Relaxed structures: AlCu

A uniaxial stress strained AlCu along [110]. Positive strain is tensile. The atoms and the rest of the lattice relaxed, so that the only stress is the imposed one.

AlCu (P4/mmm), relaxed in PBEsol (VASP):
{"group": "P4/mmm", "cell": {"a": 2.793, "c": 3.353}, "sites": [["Al", "1d", 0.5, 0.5, 0.5], ["Cu", "1a", 0, 0, 0]]}

AlCu (P4/mmm), -0.75% uniaxial strain along [110], relaxed in PBEsol (VASP):
{"group": "Cmmm", "cell": {"a": 3.92, "b": 3.943, "c": 3.376}, "sites": [["Al", "2c", 0, 0.5, 0.5], ["Cu", "2a", 0, 0, 0]]}

AlCu (P4/mmm), -1.5% uniaxial strain along [110], relaxed in PBEsol (VASP):
{"group": "Cmmm", "cell": {"a": 3.89, "b": 3.925, "c": 3.411}, "sites": [["Al", "2c", 0, 0.5, 0.5], ["Cu", "2a", 0, 0, 0]]}

AlCu (P4/mmm), -2.25% uniaxial strain along [110], relaxed in PBEsol (VASP):
{"group": "Cmmm", "cell": {"a": 3.86, "b": 3.914, "c": 3.439}, "sites": [["Al", "2c", 0, 0.5, 0.5], ["Cu", "2a", 0, 0, 0]]}

AlCu (P4/mmm), -2.25% uniaxial strain along [110], other dimensions held, relaxed in PBEsol (VASP):
{"group": "Cmmm", "cell": {"a": 3.86, "b": 3.949, "c": 3.354}, "sites": [["Al", "2c", 0, 0.5, 0.5], ["Cu", "2a", 0, 0, 0]]}
